Relaxed structures: TiRu2NiAl2

In TiRu2NiAl2, a fraction x of the Al atoms was replaced by Si. Every composition used one cell of 12 atoms with 4 of these sites, and the atoms and the lattice relaxed.

TiRu2NiAl2 (P4mm), relaxed in r2SCAN (VASP):
{"group": "P4mm", "cell": {"a": 3.025, "c": 8.719}, "sites": [["Al", "1b", 0.5, 0.5, 0.6737], ["Al", "1b", 0.5, 0.5, 0.9981], ["Ni", "1a", 0, 0, 0.1631], ["Ru", "1a", 0, 0, 0.4939], ["Ru", "1a", 0, 0, 0.8389], ["Ti", "1b", 0.5, 0.5, 0.3324]]}

TiRu2NiAl2 (P4mm), relaxed in PBEsol (Quantum ESPRESSO):
{"group": "P4mm", "cell": {"a": 3.015, "c": 8.68}, "sites": [["Al", "1a", 0, 0, 0.6728], ["Al", "1a", 0, 0, 0.9993], ["Ni", "1b", 0.5, 0.5, 0.1638], ["Ru", "1b", 0.5, 0.5, 0.493], ["Ru", "1b", 0.5, 0.5, 0.8385], ["Ti", "1a", 0, 0, 0.3325]]}

Ti2Ru4Ni2Al3Si (I4mm), relaxed in PBEsol (Quantum ESPRESSO):
{"group": "I4mm", "cell": {"a": 4.255, "c": 17.201}, "sites": [["Al", "2a", 0, 0, 0.3366], ["Al", "2a", 0, 0, 0.5017], ["Al", "2a", 0, 0, 0.8354], ["Ni", "4b", 0, 0.5, 0.0805], ["Ru", "4b", 0, 0.5, 0.246], ["Ru", "4b", 0, 0.5, 0.423], ["Si", "2a", 0, 0, 0.9973], ["Ti", "2a", 0, 0, 0.1634], ["Ti", "2a", 0, 0, 0.6667]]}

TiRu2NiAlSi (I4mm), relaxed in PBEsol (Quantum ESPRESSO):
{"group": "I4mm", "cell": {"a": 4.239, "c": 17.042}, "sites": [["Al", "2a", 0, 0, 0.5028], ["Al", "2a", 0, 0, 0.8353], ["Ni", "4b", 0, 0.5, 0.0807], ["Ru", "4b", 0, 0.5, 0.2482], ["Ru", "4b", 0, 0.5, 0.4196], ["Si", "2a", 0, 0, 0.3367], ["Si", "2a", 0, 0, 0.9998], ["Ti", "2a", 0, 0, 0.1626], ["Ti", "2a", 0, 0, 0.666]]}

Ti2Ru4Ni2AlSi3 (I4mm), relaxed in PBEsol (Quantum ESPRESSO):
{"group": "I4mm", "cell": {"a": 4.241, "c": 16.894}, "sites": [["Al", "2a", 0, 0, 0.835], ["Ni", "4b", 0, 0.5, 0.0802], ["Ru", "4b", 0, 0.5, 0.2479], ["Ru", "4b", 0, 0.5, 0.4226], ["Si", "2a", 0, 0, 0.0018], ["Si", "2a", 0, 0, 0.3337], ["Si", "2a", 0, 0, 0.5032], ["Ti", "2a", 0, 0, 0.162], ["Ti", "2a", 0, 0, 0.6629]]}

TiRu2NiSi2 (P4mm), relaxed in r2SCAN (VASP):
{"group": "P4mm", "cell": {"a": 2.895, "c": 9.117}, "sites": [["Ni", "1a", 0, 0, 0.1366], ["Ru", "1a", 0, 0, 0.518], ["Ru", "1a", 0, 0, 0.8374], ["Si", "1b", 0.5, 0.5, 0.0024], ["Si", "1b", 0.5, 0.5, 0.6726], ["Ti", "1b", 0.5, 0.5, 0.3329]]}

TiRu2NiSi2 (P4mm), relaxed in PBEsol (Quantum ESPRESSO):
{"group": "P4mm", "cell": {"a": 2.893, "c": 9.024}, "sites": [["Ni", "1a", 0, 0, 0.1393], ["Ru", "1a", 0, 0, 0.5155], ["Ru", "1a", 0, 0, 0.8371], ["Si", "1b", 0.5, 0.5, 0.0032], ["Si", "1b", 0.5, 0.5, 0.672], ["Ti", "1b", 0.5, 0.5, 0.3329]]}
